Relaxed structures: TiHfCN

One point defect at a time was put into TiHfCN: N vacancy; C-on-N antisite; Hf vacancy. The perfect cell has 28 atoms. Its lattice was held, and the atoms relaxed.

A neutral N vacancy in TiHfCN (R3m), 28-atom cell, relaxed in PBE (VASP):
{"group": "R3", "cell": {"a": 8.347, "c": 15.39}, "sites": [["C", "3a", 0, 0, 0.8174], ["C", "9b", 0.0468, 0.8087, 0.4835], ["C", "9b", 0.1419, 0.4275, 0.8176], ["Hf", "3a", 0, 0, 0.5705], ["Hf", "9b", 0.0469, 0.8041, 0.236], ["Hf", "9b", 0.1418, 0.4293, 0.572], ["N", "9b", 0.0478, 0.8092, 0.991], ["N", "9b", 0.1419, 0.428, 0.3241], ["Ti", "3a", 0, 0, 0.0722], ["Ti", "9b", 0.0449, 0.8073, 0.7395], ["Ti", "9b", 0.1296, 0.4162, 0.075]]}

A neutral C-on-N antisite in TiHfCN (R3m), 28-atom cell, relaxed in PBE (VASP):
{"group": "R3", "cell": {"a": 8.347, "c": 15.39}, "sites": [["C", "3a", 0, 0, 0.3262], ["C", "3a", 0, 0, 0.8174], ["C", "9b", 0.0483, 0.8097, 0.4841], ["C", "9b", 0.1435, 0.4283, 0.8171], ["Hf", "3a", 0, 0, 0.571], ["Hf", "9b", 0.0483, 0.8099, 0.2383], ["Hf", "9b", 0.1428, 0.4286, 0.5709], ["N", "9b", 0.0468, 0.8099, 0.9909], ["N", "9b", 0.1433, 0.43, 0.3239], ["Ti", "3a", 0, 0, 0.0733], ["Ti", "9b", 0.0489, 0.8103, 0.7398], ["Ti", "9b", 0.145, 0.43, 0.0722]]}

A neutral Hf vacancy in TiHfCN (R3m), 28-atom cell, relaxed in PBE (VASP):
{"group": "R3", "cell": {"a": 8.347, "c": 15.39}, "sites": [["C", "3a", 0, 0, 0.2448], ["C", "9b", 0.05, 0.8045, 0.9098], ["C", "9b", 0.1417, 0.4298, 0.2464], ["Hf", "9b", 0.0515, 0.806, 0.6665], ["Hf", "9b", 0.1389, 0.422, 0.0002], ["N", "3a", 0, 0, 0.7549], ["N", "9b", 0.043, 0.8065, 0.4178], ["N", "9b", 0.1335, 0.4169, 0.7569], ["Ti", "3a", 0, 0, 0.5015], ["Ti", "9b", 0.0471, 0.8157, 0.164], ["Ti", "9b", 0.1478, 0.4369, 0.5048]]}
